Relaxed structures: TiNb2Ru3

Films of TiNb2Ru3 with (10-10) faces were cut to different thicknesses. Each has the bulk's composition, and bare surfaces. Indices refer to the conventional cell of the ordered crystal (P-3m1). On the cubic axes of the simpler crystal in which Ti and Nb aren't told apart, (10-10) is of the type {211}. The in-plane lattice was held at the bulk's, and all atoms relaxed.

TiNb2Ru3 (P-3m1), relaxed in r2SCAN+SOC:
{"group": "P-3m1", "cell": {"a": 4.426, "c": 5.427}, "sites": [["Nb", "2d", "1/3", "2/3", 0.1687], ["Ru", "1a", 0, 0, 0], ["Ru", "2d", "1/3", "2/3", 0.6606], ["Ti", "1b", 0, 0, 0.5]]}

The (10-10) surface of TiNb2Ru3 (P-3m1), 3.8 Å film, relaxed in r2SCAN:
6
Lattice="4.4256 0 0 0 5.4247 0 0 0 15.5375" pbc="T T F"
Nb 0 0.992 6.603
Ru 0 3.73 6.729
Ru 2.213 0 7.769
Ti 2.213 2.712 7.769
Ru 0 1.694 8.808
Nb 0 4.432 8.935

The (10-10) surface of TiNb2Ru3 (P-3m1), 3.8 Å film, relaxed in PBEsol:
6
Lattice="4.395 0 0 0 5.3978 0 0 0 15.5375" pbc="T T F"
Nb 0 0.982 6.611
Ru 0 3.702 6.726
Ru 2.197 0 7.769
Ti 2.197 2.699 7.769
Ru 0 1.696 8.812
Nb 0 4.415 8.927

The (10-10) surface of TiNb2Ru3 (P-3m1), 3.8 Å film, relaxed in r2SCAN+SOC:
6
Lattice="4.4261 0 0 0 5.4266 0 0 0 15.5375" pbc="T T F"
Nb 0 0.992 6.603
Ru 0 3.731 6.728
Ru 2.213 0 7.769
Ti 2.213 2.713 7.769
Ru 0 1.696 8.809
Nb 0 4.434 8.935

The (10-10) surface of TiNb2Ru3 (P-3m1), 7.6 Å film, relaxed in r2SCAN:
12
Lattice="4.4256 0 0 0 5.4247 0 0 0 19.3438" pbc="T T F"
Nb 0 0.919 6.565
Ru 0 3.521 6.733
Ti 2.213 2.763 7.588
Ru 2.213 0.162 7.778
Nb 0 4.471 9.014
Ru 0 1.788 9.057
Nb 2.213 0.954 10.33
Ru 2.213 3.637 10.287
Ru 0 5.263 11.566
Ti 0 2.662 11.756
Ru 2.213 1.903 12.61
Nb 2.213 4.505 12.779

The (10-10) surface of TiNb2Ru3 (P-3m1), 7.6 Å film, relaxed in PBEsol:
12
Lattice="4.395 0 0 0 5.3978 0 0 0 19.3438" pbc="T T F"
Nb 0 0.926 6.589
Ru 0 3.526 6.75
Ti 2.197 2.758 7.611
Ru 2.197 0.16 7.773
Nb 0 4.462 9.023
Ru 0 1.787 9.06
Nb 2.197 0.936 10.321
Ru 2.197 3.611 10.284
Ru 0 5.238 11.571
Ti 0 2.64 11.733
Ru 2.197 1.872 12.594
Nb 2.197 4.472 12.754

The (10-10) surface of TiNb2Ru3 (P-3m1), 7.6 Å film, relaxed in r2SCAN+SOC:
12
Lattice="4.4261 0 0 0 5.4266 0 0 0 19.3438" pbc="T T F"
Nb 0 0.922 6.566
Ru 0 3.525 6.733
Ti 2.213 2.765 7.589
Ru 2.213 0.161 7.778
Nb 0 4.473 9.014
Ru 0 1.789 9.057
Nb 2.213 0.954 10.33
Ru 2.213 3.637 10.287
Ru 0 5.265 11.566
Ti 0 2.661 11.755
Ru 2.213 1.901 12.611
Nb 2.213 4.505 12.778

The (10-10) surface of TiNb2Ru3 (P-3m1), 11.4 Å film, relaxed in r2SCAN+SOC:
18
Lattice="4.4261 0 0 0 5.4266 0 0 0 23.15" pbc="T T F"
Nb 0 0.958 6.552
Ru 0 3.586 6.715
Ti 2.213 2.794 7.585
Ru 2.213 0.19 7.768
Ru 0 1.801 9.036
Nb 0 4.488 8.978
Nb 2.213 0.935 10.287
Ru 2.213 3.598 10.278
Ru 0 0 11.575
Ti 0 2.713 11.575
Ru 2.213 1.828 12.872
Nb 2.213 4.492 12.863
Ru 0 3.626 14.114
Nb 0 0.938 14.172
Ru 2.213 5.237 15.382
Ti 2.213 2.632 15.565
Ru 0 1.84 16.435
Nb 0 4.469 16.598

The (10-10) surface of TiNb2Ru3 (P-3m1), 15.2 Å film, relaxed in r2SCAN (doubtful: the cells may differ in a second way, such as a distortion that only some of them made, so their differences needn't come from the stated change):
24
Lattice="4.4256 0 0 0 5.4247 0 0 0 26.9563" pbc="T T F"
Nb 0 1.408 6.462
Ru 0 3.981 6.618
Ti 2.213 3.217 7.524
Ru 2.213 0.59 7.671
Ru 0 2.232 8.905
Nb 0 4.894 8.928
Ru 2.213 4.036 10.148
Nb 2.213 1.37 10.224
Ru 0 0.463 11.343
Ti 0 3.217 11.721
Ru 2.213 2.08 12.662
Nb 2.213 4.792 12.908
Nb 0 0.633 14.048
Ru 0 3.344 14.295
Ti 2.213 2.208 15.235
Ru 2.213 4.961 15.613
Nb 0 4.054 16.732
Ru 0 1.389 16.809
Nb 2.213 0.531 18.028
Ru 2.213 3.193 18.051
Ru 0 4.834 19.285
Ti 0 2.207 19.432
Ru 2.213 1.443 20.338
Nb 2.213 4.017 20.495

The (10-10) surface of TiNb2Ru3 (P-3m1), 15.2 Å film, relaxed in PBEsol (doubtful: the cells may differ in a second way, such as a distortion that only some of them made, so their differences needn't come from the stated change):
24
Lattice="4.395 0 0 0 5.3978 0 0 0 26.9563" pbc="T T F"
Nb 0 1.385 6.516
Ru 0 3.963 6.667
Ti 2.197 3.192 7.573
Ru 2.197 0.57 7.712
Ru 0 2.21 8.945
Nb 0 4.862 8.965
Ru 2.197 3.999 10.178
Nb 2.197 1.348 10.251
Ru 0 0.447 11.372
Ti 0 3.183 11.724
Ru 2.197 2.057 12.679
Nb 2.197 4.752 12.909
Nb 0 0.646 14.047
Ru 0 3.341 14.278
Ti 2.197 2.215 15.232
Ru 2.197 4.951 15.584
Nb 0 4.05 16.705
Ru 0 1.399 16.779
Nb 2.197 0.536 17.992
Ru 2.197 3.188 18.012
Ru 0 4.828 19.244
Ti 0 2.206 19.383
Ru 2.197 1.435 20.289
Nb 2.197 4.013 20.441

The (10-10) surface of TiNb2Ru3 (P-3m1), 15.2 Å film, relaxed in r2SCAN+SOC (doubtful: the cells may differ in a second way, such as a distortion that only some of them made, so their differences needn't come from the stated change):
24
Lattice="4.4261 0 0 0 5.4266 0 0 0 26.9563" pbc="T T F"
Nb 0 1.4 6.464
Ru 0 3.977 6.619
Ti 2.213 3.211 7.524
Ru 2.213 0.582 7.672
Ru 0 2.225 8.908
Nb 0 4.888 8.928
Nb 2.213 1.363 10.224
Ru 2.213 4.03 10.15
Ru 0 0.456 11.346
Ti 0 3.208 11.718
Ru 2.213 2.078 12.663
Nb 2.213 4.789 12.907
Nb 0 0.637 14.05
Ru 0 3.348 14.294
Ti 2.213 2.219 15.238
Ru 2.213 4.971 15.61
Nb 0 4.063 16.732
Ru 0 1.396 16.806
Nb 2.213 0.539 18.028
Ru 2.213 3.201 18.049
Ru 0 4.844 19.284
Ti 0 2.215 19.432
Ru 2.213 1.45 20.338
Nb 2.213 4.027 20.493
